Monoclinic Pb9Te2Se from first principles

This crystal was built from Ba3Se (R-3m) by replacing 66.7% of the Se by Te in an ordered pattern, then replacing Ba by Pb.

We optimised the atoms and lattice with plane-wave r2SCAN, keeping the symmetry. For comparison we relaxed it with the hybrid HSE06, PBEsol and the machine-learned potential MACE-MPA-0.

Computing times, on virtual CPUs of a shared AMD EPYC server
Method | k-points | One run
r2SCAN | 6×6×4 | 2.8 min on 2 CPUs
PBEsol | 6×6×4 | 2.1 min on 1 CPU
r2SCAN+SOC | 6×6×4 | 5 min on 6 CPUs
HSE06 | 6×6×4 | 5.5 min on 16 CPUs
MACE-MPA-0 | n/a | under 1 s on 1 CPU
One run is the wall time to compute the 12-atom cell from scratch, at fixed geometry with those k-points, plus any analysis of its bands, orbitals and charges, which differs between methods.

HSE06 tends to make a metal's bands too wide and its moments too large, so a GGA is often nearer to measurement. The density of states is a broadened average over interpolated bands, and can be 20% or more from the value at the Fermi level itself.

Property | Method and value
Formation energy (eV/atom) | r2SCAN gives −0.109, HSE06 gives −0.058, PBEsol gives −0.051, MACE-MPA-0 gives −0.071
Volume per atom (Å³) | r2SCAN gives 32.65, HSE06 gives 32.42, PBEsol gives 31.27, MACE-MPA-0 gives 33.27
Density of states within 0.4 eV of E_F (states/eV per atom) | r2SCAN gives 0.49, HSE06 gives 0.44, PBEsol gives 0.50
Highest phonon at Γ (cm⁻¹) | r2SCAN gives 122, PBEsol gives 130, MACE-MPA-0 gives 117

It has no band gap in r2SCAN, and the states at the Fermi level are mainly Pb p. It has none in HSE06 either.

At 0 K, r2SCAN finds it unstable, with imaginary vibration at the zone centre (down to 42i cm⁻¹).

The crystal is monoclinic, C2/m (No. 12), with a = 7.348 Å, b = 12.465 Å, c = 8.838 Å, β = 104.5°. Its sites are Te 4h (0, 0.3421, 1/2); Se 2c (0, 0, 1/2); Pb 4g (0, 0.2058, 0), 2b (0, 1/2, 0), 8j (0.279, 0.3435, 0.277), 4i (0.220, 0, 0.239).